Relaxed structures: Ba3Au4Cu2

Films of Ba3Au4Cu2 were cut with (001) or (110) faces. Each has the bulk's composition, and bare surfaces. Indices refer to the conventional cell of the ordered crystal (C2/m). On the hexagonal axes of the simpler crystal in which Cu and Au aren't told apart, (001) is of the type {10-11} and (110) is of the type {21-31}. The in-plane lattice was held at the bulk's, and all atoms relaxed.

The (001) surface of Ba3Au4Cu2 (C2/m), 8.7 Å film, relaxed in r2SCAN:
9
Lattice="6.3718 0.0109 0 -1.6993 4.3212 0 0 0 19.6768" pbc="T T F"
Au 2.668 3.544 6.645
Ba -0.513 2.293 6.942
Cu 2.703 1.063 7.299
Au 1.092 0.43 9.221
Ba 2.467 3.465 9.838
Au -0.831 2.168 10.456
Cu 3.931 1.546 12.378
Ba 0.775 0.305 12.734
Au 2.266 3.386 13.032

The (001) surface of Ba3Au4Cu2 (C2/m), 8.7 Å film, relaxed in PBEsol:
9
Lattice="6.2725 0 0 -1.6801 4.2725 0 0 0 19.6768" pbc="T T F"
Au 2.659 3.512 6.697
Ba -0.481 2.277 6.984
Cu 2.687 1.057 7.353
Au 1.062 0.418 9.235
Ba 2.423 3.419 9.838
Au -0.809 2.149 10.441
Cu 3.839 1.51 12.324
Ba 0.734 0.289 12.693
Au 2.187 3.327 12.979

The (110) surface of Ba3Au4Cu2 (C2/m), 8.5 Å film, relaxed in r2SCAN:
18
Lattice="9.1705 0.0213 0 -1.5135 6.1894 0 0 0 20.5669" pbc="T T F"
Cu 2.166 0.356 6.669
Ba 5.547 0.835 6.848
Au -0.178 1.28 6.946
Au 4.359 3.829 8.022
Ba 7.716 4.416 8.098
Au 1.842 5.107 8.402
Au 7.643 1.284 9.436
Ba 2.01 1.815 9.499
Cu 5.39 2.354 9.868
Cu 0.741 4.766 10.699
Ba 4.121 5.304 11.068
Au 7.659 5.857 11.13
Au 4.29 2.013 12.165
Ba 7.586 2.725 12.469
Au 1.773 3.291 12.545
Au 6.309 5.839 13.621
Ba 2.097 0.095 13.719
Cu 5.479 0.574 13.898

The (110) surface of Ba3Au4Cu2 (C2/m), 8.5 Å film, relaxed in PBEsol:
18
Lattice="9.0382 0.0001 0 -1.5057 6.0891 0 0 0 20.5669" pbc="T T F"
Cu 2.152 0.404 6.712
Ba 5.477 0.84 6.895
Au -0.175 1.31 6.987
Au 4.282 3.766 8.048
Ba 7.599 4.355 8.122
Au 1.818 5.027 8.403
Au 7.546 1.248 9.434
Ba 1.979 1.783 9.52
Cu 5.307 2.308 9.882
Cu 0.719 4.678 10.685
Ba 4.047 5.203 11.047
Au 7.518 5.738 11.132
Au 4.209 1.959 12.164
Ba 7.466 2.631 12.445
Au 1.745 3.221 12.519
Au 6.201 5.676 13.58
Ba 2.055 0.057 13.672
Cu 5.381 0.493 13.855
